Relaxed structures: Pt5PdGe2Si

Biaxial strain was applied to Pt5PdGe2Si in the (001) plane. Positive strain is tensile. Indices refer to the conventional cell of the ordered crystal (Amm2). On the hexagonal axes of the simpler crystal in which Pd and Pt aren't told apart, (001) is of the type {11-20}. The atoms and the rest of the lattice relaxed, so that the only stress is the imposed one.

Pt5PdGe2Si (Amm2), +0.8% biaxial strain in the (001) plane, relaxed in PBEsol (VASP):
{"group": "Amm2", "cell": {"a": 3.589, "b": 11.487, "c": 6.507}, "sites": [["Ge", "4d", 0, 0.1689, 0.5023], ["Pd", "2b", 0.5, 0, 0.3872], ["Pt", "2a", 0, 0, 0.7365], ["Pt", "4d", 0, 0.13, 0.133], ["Pt", "4e", 0.5, 0.1908, 0.8024], ["Si", "2b", 0.5, 0, 0.0008]]}

Pt5PdGe2Si (Amm2), +1.6% biaxial strain in the (001) plane, relaxed in PBEsol (VASP):
{"group": "Amm2", "cell": {"a": 3.618, "b": 11.578, "c": 6.439}, "sites": [["Ge", "4d", 0, 0.1697, 0.504], ["Pd", "2b", 0.5, 0, 0.3865], ["Pt", "2a", 0, 0, 0.7367], ["Pt", "4d", 0, 0.1297, 0.1329], ["Pt", "4e", 0.5, 0.1903, 0.8011], ["Si", "2b", 0.5, 0, 0.0007]]}

Pt5PdGe2Si (Amm2), +2.4% biaxial strain in the (001) plane, relaxed in PBEsol (VASP):
{"group": "Amm2", "cell": {"a": 3.646, "b": 11.669, "c": 6.373}, "sites": [["Ge", "4d", 0, 0.1705, 0.5058], ["Pd", "2b", 0.5, 0, 0.3857], ["Pt", "2a", 0, 0, 0.7362], ["Pt", "4d", 0, 0.1293, 0.1328], ["Pt", "4e", 0.5, 0.19, 0.8005], ["Si", "2b", 0.5, 0, 0]]}

Pt5PdGe2Si (Amm2), +2.4% biaxial strain in the (001) plane, other dimensions held, relaxed in PBEsol (VASP):
{"group": "Amm2", "cell": {"a": 3.646, "b": 11.669, "c": 6.577}, "sites": [["Ge", "4d", 0, 0.1694, 0.5035], ["Pd", "2b", 0.5, 0, 0.3831], ["Pt", "2a", 0, 0, 0.7362], ["Pt", "4d", 0, 0.1308, 0.1343], ["Pt", "4e", 0.5, 0.1877, 0.802], ["Si", "2b", 0.5, 0, 0.001]]}
